Computed properties of Cu2SnO4 (Fd-3m)

Cu2SnO4 was modelled from Mg2SnO4 (Fd-3m) by replacing Mg by Cu.

We optimised the atoms and lattice with plane-wave PBEsol in GPAW, keeping the symmetry. For comparison we relaxed it with the machine-learned potential SevenNet-l3i5.

Computing times, on virtual CPUs of a shared server
Method | k-points | One run
PBEsol (GPAW) | 6×6×6 | 2.3 min on 8 CPUs
SevenNet-l3i5 | n/a | 1 s on 1 CPU
One run is the wall time to compute the 14-atom cell from scratch, at fixed geometry with those k-points, plus any analysis of its bands, orbitals and charges, which differs between methods.

A machine-learned potential finds that this structure, once disturbed, distorts and gains at least 49 meV per atom. The density of states is a broadened average over interpolated bands, and can be 20% or more from the value at the Fermi level itself. PBEsol often misses the gap of magnetic compounds like this one. The spins were started parallel, and another order may lie lower.

The crystal is cubic (Fd-3m). Its primitive cell in extended XYZ format, in Å:
14
Lattice="0 4.293 4.293 4.293 0 4.293 4.293 4.293 0" pbc="T T T"
O 5.285 7.594 5.285
O 7.594 5.285 5.285
O 7.594 7.594 7.594
O 5.447 5.447 3.139
O 5.285 5.285 7.594
O 5.447 3.139 5.447
O 3.139 5.447 5.447
O 3.139 3.139 3.139
Cu 3.22 3.22 1.073
Cu 1.073 1.073 1.073
Cu 1.073 3.22 3.22
Cu 3.22 1.073 3.22
Sn 6.439 6.439 6.439
Sn 4.293 4.293 4.293

Property | PBEsol | SevenNet-l3i5
Formation energy (eV/atom) | −0.863 | −0.827
Spin moment per atom (μB) | 0.29 | n/a
Volume per atom (Å³) | 11.30 | 11.77
Density of states within 0.4 eV of E_F (states/eV per atom) | 0.58 | n/a

It has no band gap in PBEsol, and the states at the Fermi level are mainly Cu d and O p. Local-orbital PBE in the program SIESTA disagrees on the density of states within 0.4 eV of E_F, giving 0.88 states/eV per atom.

At 0 K, SevenNet-l3i5 finds it unstable against strain.